Monoclinic Rb4PtAsP from first principles

This crystal was built from Rb4PtAs2 (R-3m) by replacing 50% of the As by P in an ordered pattern.

r2SCAN: meta-GGA DFT (VASP), gave the structure
PBEsol: plane-wave DFT (VASP), relaxed for itself
MACE-MPA-0: machine-learned potential, relaxed for itself

Computing times, on virtual CPUs of a shared Intel Xeon server
Method | k-points | One run
r2SCAN (VASP) | 5×5×3 | not given
r2SCAN (GPAW) | 5×5×3 | 12 min on 8 CPUs
PBEsol (VASP) | 5×5×3 | not given
mTASK (VASP) | 5×5×3 | not given
MACE-MPA-0 | n/a | under 1 s on 1 CPU
One run is the wall time to compute the 14-atom cell from scratch, at fixed geometry with those k-points, plus any analysis of its bands, orbitals and charges, which differs between methods.

The formation energy's elemental references include orthorhombic P. The density of states is a broadened average over interpolated bands, and can be 20% or more from the value at the Fermi level itself. The k-mesh alone can make changes of about 3% in the density of states, so its trend here is hardly resolved.

The crystal is monoclinic (C2/m). Its primitive cell in POSCAR format:
Rb4PtAsP
1.0
-2.9231 5.0629 0
0.0026 3.3767 -9.2343
-8.772 -5.0645 0.0026
P As Rb Pt
2 2 8 2
Direct
0.1248 0.7504 0.9577
0.3752 0.2496 0.5423
0.6231 0.7539 0.4597
0.8769 0.2461 0.0403
0.3129 0.3743 0.8924
0.8149 0.3701 0.3984
0.6851 0.6299 0.1016
0.1871 0.6257 0.6076
0.056 0.888 0.3132
0.5545 0.891 0.8166
0.9455 0.109 0.6834
0.444 0.112 0.1868
0.0046 0.9909 0.9987
0.4954 0.0091 0.5013

At 0 K, MACE-MPA-0 finds no imaginary vibration in a supercell of 28 atoms.

Formation energy (eV/atom): r2SCAN gives −0.481, PBEsol gives −0.325, MACE-MPA-0 gives −0.375
Volume per atom (Å³): r2SCAN gives 39.06, PBEsol gives 37.76, MACE-MPA-0 gives 40.31
Bulk modulus (GPa): MACE-MPA-0 gives 15
Density of states within 0.4 eV of E_F (states/eV per atom): r2SCAN gives 0.70, PBEsol gives 0.69

It has no band gap in r2SCAN. The hybrid HSE06 in the program VASP has no result, as it failed a test of convergence.